Relaxed structures: Sn2Si3CGe4

Films of Sn2Si3CGe4 with (010) faces were cut to different thicknesses. Each has the bulk's composition, and bare surfaces. Indices refer to the conventional cell of the ordered crystal (Imm2). The in-plane lattice was held at the bulk's, and all atoms relaxed.

Sn2Si3CGe4 (Imm2), relaxed in PBEsol (CP2K):
{"group": "Imm2", "cell": {"a": 3.886, "b": 3.986, "c": 28.393}, "sites": [["C", "2b", 0, 0.5, 0.5395], ["Ge", "2b", 0, 0.5, 0.1446], ["Ge", "2b", 0, 0.5, 0.3635], ["Ge", "2b", 0, 0.5, 0.7426], ["Ge", "2b", 0, 0.5, 0.9617], ["Si", "2a", 0, 0, 0.01], ["Si", "2a", 0, 0, 0.1925], ["Si", "2a", 0, 0, 0.4117], ["Sn", "2a", 0, 0, 0.5822], ["Sn", "2a", 0, 0, 0.8017]]}

The (010) surface of Sn2Si3CGe4 (Imm2), 4.0 Å film, relaxed in PBE (our DFT code):
20
Lattice="28.3403 0 0 0 3.9033 0 0 0 14.9864" pbc="T T F"
Sn 9.018 1.952 6.099
Ge 6.773 0 6.344
Ge 22.791 1.952 6.426
Ge 20.947 0 6.48
Si 19.08 1.952 6.923
Ge 26.327 0 7.005
Sn 3.2 1.952 7.335
Si 10.888 0 7.353
C 1.056 1.952 7.428
Si 0.368 0 7.487
Si 14.538 1.952 7.5
C 15.226 0 7.559
Si 25.058 1.952 7.634
Sn 17.37 0 7.651
Ge 12.157 1.952 7.982
Si 4.91 0 8.063
Ge 6.777 1.952 8.506
Ge 8.621 0 8.561
Ge 20.943 1.952 8.642
Sn 23.188 0 8.887

The (010) surface of Sn2Si3CGe4 (Imm2), 4.0 Å film, relaxed in PBEsol (CP2K):
20
Lattice="28.3839 0 0 0 3.8849 0 0 0 14.9864" pbc="T T F"
Sn 9.005 1.942 6.065
Ge 6.752 0 6.323
Ge 20.98 0 6.441
Ge 22.856 1.942 6.432
Si 19.114 1.942 6.908
Ge 26.376 0 6.987
Si 10.916 0 7.33
Sn 3.213 1.942 7.308
C 1.049 1.942 7.419
Si 0.372 0 7.471
Si 14.564 1.942 7.515
C 15.241 0 7.567
Sn 17.405 0 7.678
Si 25.108 1.942 7.656
Ge 12.184 1.942 7.999
Si 4.922 0 8.078
Ge 6.788 1.942 8.545
Ge 8.664 0 8.554
Ge 20.943 1.942 8.663
Sn 23.197 0 8.922

The (010) surface of Sn2Si3CGe4 (Imm2), 6.0 Å film, relaxed in PBE (our DFT code):
30
Lattice="28.3403 0 0 0 3.9033 0 0 0 16.9728" pbc="T T F"
Ge 4.519 0 6.068
Ge 10.587 0 6.071
Ge 27.593 0 6.234
Si 19.163 1.952 6.155
C 14.675 0 6.699
Sn 2.772 1.952 6.829
Sn 8.841 1.952 6.824
Si 14.494 1.952 6.786
Ge 20.36 0 6.959
Si 26.59 1.952 7.261
Si 0.357 0 8.486
Si 5.134 0 8.486
Si 11.054 0 8.486
Sn 16.117 0 8.486
Sn 22.632 0 8.486
C 1.351 1.952 8.486
Ge 6.694 1.952 8.486
Ge 12.708 1.952 8.486
Ge 18.348 1.952 8.486
Ge 24.438 1.952 8.486
Si 26.59 1.952 9.712
Ge 20.36 0 10.013
Sn 2.772 1.952 10.144
Sn 8.841 1.952 10.149
Si 14.494 1.952 10.187
C 14.675 0 10.274
Ge 27.593 0 10.739
Si 19.163 1.952 10.818
Ge 4.519 0 10.905
Ge 10.587 0 10.902

The (010) surface of Sn2Si3CGe4 (Imm2), 6.0 Å film, relaxed in PBEsol (CP2K):
30
Lattice="28.3839 0 0 0 3.8849 0 0 0 16.9728" pbc="T T F"
Ge 4.562 0 6.061
Ge 10.645 0 6.061
Si 19.155 1.942 6.147
Ge 27.705 0 6.233
C 14.642 0 6.7
Sn 2.76 1.942 6.799
Sn 8.86 1.942 6.818
Si 14.464 1.942 6.775
Ge 20.386 0 6.933
Si 26.674 1.942 7.265
Si 0.399 0 8.486
Si 5.114 0 8.486
Si 11.044 0 8.486
Sn 16.12 0 8.486
Sn 22.664 0 8.486
C 1.345 1.942 8.486
Ge 6.69 1.942 8.486
Ge 12.693 1.942 8.486
Ge 18.377 1.942 8.486
Ge 24.511 1.942 8.486
Si 26.674 1.942 9.708
Ge 20.386 0 10.04
Sn 2.76 1.942 10.174
Sn 8.86 1.942 10.154
Si 14.464 1.942 10.197
C 14.642 0 10.273
Ge 27.705 0 10.739
Si 19.155 1.942 10.825
Ge 4.562 0 10.912
Ge 10.645 0 10.912

The (010) surface of Sn2Si3CGe4 (Imm2), 7.9 Å film, relaxed in PBE (our DFT code):
40
Lattice="28.3403 0 0 0 3.9033 0 0 0 18.9591" pbc="T T F"
Ge 9.895 0 5.751
Ge 3.485 0 5.88
Ge 27.752 0 6.214
C 15.255 0 6.289
Si 15.076 1.952 6.321
Sn 1.719 1.952 6.794
Si 19.938 1.952 6.975
Sn 8.697 1.952 7.347
Si 11.593 0 7.527
Ge 13.025 1.952 7.664
Si 27.308 1.952 7.761
Si 4.696 0 7.962
Sn 16.333 0 8.235
Ge 20.757 0 8.229
Ge 6.114 1.952 8.163
Sn 23.434 0 8.746
Ge 18.17 1.952 8.651
C 0.686 1.952 8.888
Si 0.058 0 9.127
Ge 25.243 1.952 9.068
Si 14.228 1.952 9.832
Ge 11.073 0 9.891
C 14.856 0 10.071
Sn 9.264 1.952 10.213
Ge 4 0 10.308
Sn 2.162 1.952 10.724
Ge 6.587 1.952 10.73
Ge 20.284 0 10.796
Si 18.866 1.952 10.997
Si 13.138 0 11.198
Ge 27.195 0 11.295
Si 25.763 1.952 11.432
Sn 22.867 0 11.612
Si 5.768 0 11.984
Sn 15.889 0 12.165
Si 0.906 0 12.638
C 1.084 1.952 12.67
Ge 13.582 1.952 12.745
Ge 17.655 1.952 13.079
Ge 24.065 1.952 13.209

The (010) surface of Sn2Si3CGe4 (Imm2), 7.9 Å film, relaxed in PBEsol (CP2K):
40
Lattice="28.3839 0 0 0 3.8849 0 0 0 18.9591" pbc="T T F"
Ge 9.922 0 5.7
Ge 3.51 0 5.822
Ge 27.745 0 6.214
C 15.289 0 6.28
Si 15.104 1.942 6.31
Sn 1.727 1.942 6.77
Si 19.957 1.942 6.989
Sn 8.74 1.942 7.351
Si 11.615 0 7.483
Ge 13.055 1.942 7.657
Si 27.33 1.942 7.777
Si 4.696 0 7.915
Ge 6.125 1.942 8.119
Sn 16.354 0 8.253
Ge 20.771 0 8.263
Sn 23.478 0 8.726
Ge 18.214 1.942 8.692
C 0.664 1.942 8.881
Si 0.052 0 9.121
Ge 25.297 1.942 9.111
Ge 11.105 0 9.848
Si 14.244 1.942 9.838
C 14.856 0 10.078
Sn 9.286 1.942 10.234
Ge 4.022 0 10.267
Sn 2.162 1.942 10.706
Ge 6.579 1.942 10.696
Ge 20.317 0 10.84
Si 18.888 1.942 11.044
Si 13.138 0 11.182
Ge 27.247 0 11.302
Si 25.807 1.942 11.476
Sn 22.932 0 11.608
Si 5.765 0 11.97
Sn 15.919 0 12.189
Si 0.912 0 12.649
C 1.097 1.942 12.68
Ge 13.553 1.942 12.745
Ge 17.702 1.942 13.137
Ge 24.114 1.942 13.259
